Relaxed structures: Y4CSeS2

The amount of P in Y4CSeS2 was varied, by putting it in place of one Se atom in cells of 48 and 32 atoms. In each cell the atoms and the lattice relaxed.

Y4CSeS2 (P2/m), relaxed in HISS:
{"group": "P2/m", "cell": {"a": 6.683, "b": 3.825, "c": 6.822, "beta": 108.97}, "sites": [["C", "1a", 0, 0, 0], ["S", "1e", 0.5, 0.5, 0], ["S", "1g", 0.5, 0, 0.5], ["Se", "1f", 0, 0.5, 0.5], ["Y", "2m", 0.2376, 0, 0.7806], ["Y", "2n", 0.2208, 0.5, 0.2144]]}

P substituting for Se in Y4CSeS2 (P2/m), 16.7% P, relaxed in r2SCAN:
{"group": "P-1", "cell": {"a": 10.215, "b": 10.28, "c": 10.98, "alpha": 75.95, "beta": 75.19, "gamma": 65.14}, "sites": [["C", "2i", 0.0837, 0.0829, 0.0837], ["C", "2i", 0.249, 0.25, 0.2498], ["C", "2i", 0.4162, 0.4181, 0.4173], ["P", "1f", 0.5, 0, 0.5], ["S", "1d", 0.5, 0, 0], ["S", "1g", 0, 0.5, 0.5], ["S", "2i", 0.0805, 0.0848, 0.584], ["S", "2i", 0.1674, 0.669, 0.6654], ["S", "2i", 0.248, 0.2526, 0.7518], ["S", "2i", 0.3326, 0.8343, 0.8329], ["S", "2i", 0.4167, 0.4174, 0.9171], ["Se", "1c", 0, 0.5, 0], ["Se", "2i", 0.1675, 0.6654, 0.1662], ["Se", "2i", 0.3333, 0.8316, 0.3321], ["Y", "2i", 0.0199, 0.4734, 0.2565], ["Y", "2i", 0.0757, 0.0705, 0.8539], ["Y", "2i", 0.0912, 0.0958, 0.3134], ["Y", "2i", 0.1476, 0.6914, 0.9105], ["Y", "2i", 0.1856, 0.6405, 0.4223], ["Y", "2i", 0.244, 0.2361, 0.022], ["Y", "2i", 0.2617, 0.2555, 0.4833], ["Y", "2i", 0.3153, 0.8572, 0.077], ["Y", "2i", 0.3528, 0.8182, 0.5853], ["Y", "2i", 0.4099, 0.401, 0.1889], ["Y", "2i", 0.4239, 0.4317, 0.6467], ["Y", "2i", 0.4849, 0.0195, 0.2517]]}

P substituting for Se in Y4CSeS2 (P2/m), 16.7% P, relaxed in PBEsol:
{"group": "P-1", "cell": {"a": 10.085, "b": 10.159, "c": 10.849, "alpha": 76.01, "beta": 75.14, "gamma": 65.11}, "sites": [["C", "2i", 0.0836, 0.083, 0.0836], ["C", "2i", 0.249, 0.2499, 0.2499], ["C", "2i", 0.4162, 0.4178, 0.4172], ["P", "1f", 0.5, 0, 0.5], ["S", "1d", 0.5, 0, 0], ["S", "1g", 0, 0.5, 0.5], ["S", "2i", 0.0806, 0.0848, 0.584], ["S", "2i", 0.1674, 0.6691, 0.6654], ["S", "2i", 0.2481, 0.2527, 0.7517], ["S", "2i", 0.3327, 0.8344, 0.8327], ["S", "2i", 0.4167, 0.4174, 0.9172], ["Se", "1c", 0, 0.5, 0], ["Se", "2i", 0.1675, 0.6654, 0.1662], ["Se", "2i", 0.3334, 0.8317, 0.3321], ["Y", "2i", 0.0182, 0.4748, 0.2566], ["Y", "2i", 0.0764, 0.0708, 0.8529], ["Y", "2i", 0.0907, 0.0955, 0.3143], ["Y", "2i", 0.1494, 0.69, 0.9103], ["Y", "2i", 0.1842, 0.642, 0.4224], ["Y", "2i", 0.2445, 0.2363, 0.021], ["Y", "2i", 0.2608, 0.2558, 0.484], ["Y", "2i", 0.3169, 0.8557, 0.0768], ["Y", "2i", 0.3512, 0.8189, 0.5855], ["Y", "2i", 0.4105, 0.4014, 0.1879], ["Y", "2i", 0.4232, 0.4314, 0.6474], ["Y", "2i", 0.4863, 0.0183, 0.251]]}

P substituting for Se in Y4CSeS2 (P2/m), 16.7% P, relaxed in HISS:
{"group": "P-1", "cell": {"a": 10.175, "b": 10.24, "c": 10.932, "alpha": 75.95, "beta": 75.2, "gamma": 65.16}, "sites": [["C", "2i", 0.0837, 0.0829, 0.0837], ["C", "2i", 0.249, 0.25, 0.2498], ["C", "2i", 0.4162, 0.4181, 0.4172], ["P", "1f", 0.5, 0, 0.5], ["S", "1d", 0.5, 0, 0], ["S", "1g", 0, 0.5, 0.5], ["S", "2i", 0.0804, 0.0849, 0.584], ["S", "2i", 0.1675, 0.669, 0.6654], ["S", "2i", 0.2479, 0.2528, 0.7518], ["S", "2i", 0.3326, 0.8342, 0.833], ["S", "2i", 0.4167, 0.4174, 0.9171], ["Se", "1c", 0, 0.5, 0], ["Se", "2i", 0.1675, 0.6655, 0.1661], ["Se", "2i", 0.3333, 0.8316, 0.3321], ["Y", "2i", 0.0202, 0.4733, 0.2564], ["Y", "2i", 0.0753, 0.0703, 0.8544], ["Y", "2i", 0.0916, 0.096, 0.3129], ["Y", "2i", 0.1472, 0.6916, 0.9106], ["Y", "2i", 0.1857, 0.6405, 0.4221], ["Y", "2i", 0.2437, 0.2359, 0.0226], ["Y", "2i", 0.2621, 0.2558, 0.4826], ["Y", "2i", 0.315, 0.8574, 0.0771], ["Y", "2i", 0.3533, 0.818, 0.5851], ["Y", "2i", 0.4094, 0.4009, 0.1895], ["Y", "2i", 0.4242, 0.4319, 0.6461], ["Y", "2i", 0.4844, 0.0199, 0.2519]]}

P substituting for Se in Y4CSeS2 (P2/m), 16.7% P, relaxed in HSE06:
{"group": "P-1", "cell": {"a": 10.178, "b": 10.246, "c": 10.938, "alpha": 75.99, "beta": 75.2, "gamma": 65.16}, "sites": [["C", "2i", 0.0836, 0.0829, 0.0837], ["C", "2i", 0.249, 0.25, 0.2498], ["C", "2i", 0.4162, 0.418, 0.4173], ["P", "1f", 0.5, 0, 0.5], ["S", "1d", 0.5, 0, 0], ["S", "1g", 0, 0.5, 0.5], ["S", "2i", 0.0804, 0.0849, 0.584], ["S", "2i", 0.1674, 0.6691, 0.6653], ["S", "2i", 0.2479, 0.2528, 0.7518], ["S", "2i", 0.3326, 0.8343, 0.8329], ["S", "2i", 0.4167, 0.4175, 0.9171], ["Se", "1c", 0, 0.5, 0], ["Se", "2i", 0.1676, 0.6654, 0.1661], ["Se", "2i", 0.3333, 0.8315, 0.3321], ["Y", "2i", 0.02, 0.4733, 0.2566], ["Y", "2i", 0.0756, 0.0703, 0.8541], ["Y", "2i", 0.0914, 0.0958, 0.3132], ["Y", "2i", 0.1475, 0.6915, 0.9104], ["Y", "2i", 0.1856, 0.6405, 0.4223], ["Y", "2i", 0.244, 0.236, 0.0223], ["Y", "2i", 0.2619, 0.2556, 0.4831], ["Y", "2i", 0.3154, 0.8572, 0.077], ["Y", "2i", 0.3527, 0.8183, 0.5852], ["Y", "2i", 0.4098, 0.4008, 0.1892], ["Y", "2i", 0.424, 0.4319, 0.6464], ["Y", "2i", 0.485, 0.0195, 0.2517]]}

P substituting for Se in Y4CSeS2 (P2/m), 25% P, relaxed in r2SCAN:
{"group": "C2/m", "cell": {"a": 13.458, "b": 15.364, "c": 7.862, "beta": 125.04}, "sites": [["C", "8j", 0.2488, 0.3741, 0.9992], ["P", "2c", 0, 0, 0.5], ["S", "2a", 0, 0, 0], ["S", "2b", 0, 0.5, 0], ["S", "4g", 0, 0.2481, 0], ["S", "8j", 0.2483, 0.3745, 0.4999], ["Se", "2d", 0, 0.5, 0.5], ["Se", "4h", 0, 0.2512, 0.5], ["Y", "4i", 0.2463, 0, 0.2131], ["Y", "4i", 0.247, 0, 0.7727], ["Y", "8j", 0.0176, 0.1217, 0.768], ["Y", "8j", 0.0222, 0.3754, 0.7819], ["Y", "8j", 0.2466, 0.2492, 0.2153]]}

P substituting for Se in Y4CSeS2 (P2/m), 25% P, relaxed in PBEsol:
{"group": "C2/m", "cell": {"a": 13.276, "b": 15.181, "c": 7.768, "beta": 124.96}, "sites": [["C", "8j", 0.2489, 0.3743, 0.9993], ["P", "2c", 0, 0, 0.5], ["S", "2a", 0, 0, 0], ["S", "2b", 0, 0.5, 0], ["S", "4g", 0, 0.248, 0], ["S", "8j", 0.2483, 0.3745, 0.4998], ["Se", "2d", 0, 0.5, 0.5], ["Se", "4h", 0, 0.2511, 0.5], ["Y", "4i", 0.2462, 0, 0.2147], ["Y", "4i", 0.2477, 0, 0.7724], ["Y", "8j", 0.0163, 0.122, 0.7676], ["Y", "8j", 0.0207, 0.3752, 0.7807], ["Y", "8j", 0.2464, 0.2493, 0.2164]]}

P substituting for Se in Y4CSeS2 (P2/m), 25% P, relaxed in HISS:
{"group": "C2/m", "cell": {"a": 13.405, "b": 15.299, "c": 7.831, "beta": 125.03}, "sites": [["C", "8j", 0.2488, 0.3742, 0.9992], ["P", "2c", 0, 0, 0.5], ["S", "2a", 0, 0, 0], ["S", "2b", 0, 0.5, 0], ["S", "4g", 0, 0.248, 0], ["S", "8j", 0.2481, 0.3745, 0.4998], ["Se", "2d", 0, 0.5, 0.5], ["Se", "4h", 0, 0.2512, 0.5], ["Y", "4i", 0.2465, 0, 0.2124], ["Y", "4i", 0.247, 0, 0.7738], ["Y", "8j", 0.0179, 0.1217, 0.7682], ["Y", "8j", 0.0223, 0.3754, 0.7818], ["Y", "8j", 0.2466, 0.2491, 0.2146]]}

P substituting for Se in Y4CSeS2 (P2/m), 25% P, relaxed in HSE06:
{"group": "C2/m", "cell": {"a": 13.408, "b": 15.306, "c": 7.837, "beta": 125.01}, "sites": [["C", "8j", 0.2488, 0.3742, 0.9992], ["P", "2c", 0, 0, 0.5], ["S", "2a", 0, 0, 0], ["S", "2b", 0, 0.5, 0], ["S", "4g", 0, 0.248, 0], ["S", "8j", 0.2482, 0.3745, 0.4998], ["Se", "2d", 0, 0.5, 0.5], ["Se", "4h", 0, 0.2513, 0.5], ["Y", "4i", 0.2463, 0, 0.2128], ["Y", "4i", 0.247, 0, 0.7732], ["Y", "8j", 0.0175, 0.1218, 0.768], ["Y", "8j", 0.0222, 0.3754, 0.782], ["Y", "8j", 0.2466, 0.2491, 0.2149]]}
